Crystal record: Sn3Hf3S6Te5Se (P31m)

Sn3Hf3S6Te5Se was built from SnPtS2Se2 (P3m1; itself made from SnS2 by substitution) by replacing Pt by Hf, then replacing 83.3% of the Se by Te in an ordered pattern.

We optimised the atoms and lattice with plane-wave PBE+D3(BJ), keeping the symmetry.

Computing times, on virtual CPUs of a shared Intel Xeon (Granite Rapids) server
Method | k-points | One run
PBE+D3(BJ) | 6×6×3 | 3.4 min on 2 CPUs
One run is the wall time to compute the 18-atom cell from scratch, at fixed geometry with those k-points, plus any analysis of its bands, orbitals and charges, which differs between methods.

The density of states is a broadened average over interpolated bands, and can be 20% or more from the value at the Fermi level itself. The formation energy's elemental references include the S8 molecule.

Trigonal, P31m (No. 157), with a = 6.575 Å, c = 12.414 Å
S 3c (0, 0.3347, 0.2497), 3c (0, 0.6671, 0.7545)
Te 2b (1/3, 2/3, 0.0109), 1a (0, 0, 0.0110), 2b (1/3, 2/3, 0.5158)
Se 1a (0, 0, 0.4970)
Sn 3c (0, 0.6721, 0.3670)
Hf 3c (0, 0.3334, 0.8583)

Property | PBE+D3(BJ)
Formation energy (eV/atom) | −0.773
Volume per atom (Å³) | 25.82
Density of states within 0.4 eV of E_F (states/eV per atom) | 0.21

It has no band gap in PBE+D3(BJ).

Its PBE+D3(BJ) energy of mixing from SnHfS2Se2 and SnHfS2Te2 in the P3m1 structure is +4 meV/atom.